Relaxed structures: PtCuAl4

In PtCuAl4, every Pt atom was replaced by Ni, Rh, Ag or Ir. Each began in the structure of PtCuAl4, and the atoms and the lattice relaxed within its symmetry.

PtCuAl4 (Cmmm), unstable to distortion according to a learned potential, relaxed in PBEsol (GPAW):
{"group": "Cmmm", "cell": {"a": 5.714, "b": 8.389, "c": 4.194}, "sites": [["Al", "4e", 0.25, 0.25, 0], ["Al", "4h", 0.2424, 0.5, 0.5], ["Cu", "2b", 0, 0.5, 0], ["Pt", "2a", 0, 0, 0]]}

NiCuAl4 (Cmmm), unstable to distortion according to a learned potential, relaxed in PBE (CP2K):
{"group": "Cmmm", "cell": {"a": 5.552, "b": 8.26, "c": 4.134}, "sites": [["Al", "4e", 0.25, 0.25, 0], ["Al", "4h", 0.2428, 0, 0.5], ["Cu", "2b", 0, 0.5, 0], ["Ni", "2a", 0, 0, 0]]}

AgCuAl4 (Cmmm), unstable to distortion according to a learned potential, relaxed in PBE (CP2K):
{"group": "Cmmm", "cell": {"a": 6.204, "b": 8.398, "c": 4.145}, "sites": [["Ag", "2a", 0, 0, 0], ["Al", "4e", 0.25, 0.25, 0], ["Al", "4h", 0.2257, 0.5, 0.5], ["Cu", "2b", 0, 0.5, 0]]}

IrCuAl4 (Cmmm), unstable to distortion according to a learned potential, relaxed in PBE (CP2K):
{"group": "Cmmm", "cell": {"a": 5.474, "b": 8.572, "c": 4.322}, "sites": [["Al", "4e", 0.25, 0.25, 0], ["Al", "4h", 0.2488, 0.5, 0.5], ["Cu", "2b", 0, 0.5, 0], ["Ir", "2a", 0, 0, 0]]}

NiCuAl4 (Cmmm), held on the lattice of PtCuAl4, relaxed in PBEsol (GPAW):
{"group": "Cmmm", "cell": {"a": 5.713, "b": 8.389, "c": 4.195}, "sites": [["Al", "4e", 0.25, 0.25, 0], ["Al", "4h", 0.2414, 0, 0.5], ["Cu", "2b", 0, 0.5, 0], ["Ni", "2a", 0, 0, 0]]}

NiCuAl4 (Cmmm), held on the lattice of PtCuAl4, relaxed in PBE (CP2K):
{"group": "Cmmm", "cell": {"a": 5.785, "b": 8.436, "c": 4.222}, "sites": [["Al", "4e", 0.25, 0.25, 0], ["Al", "4h", 0.2405, 0, 0.5], ["Cu", "2b", 0, 0.5, 0], ["Ni", "2a", 0, 0, 0]]}
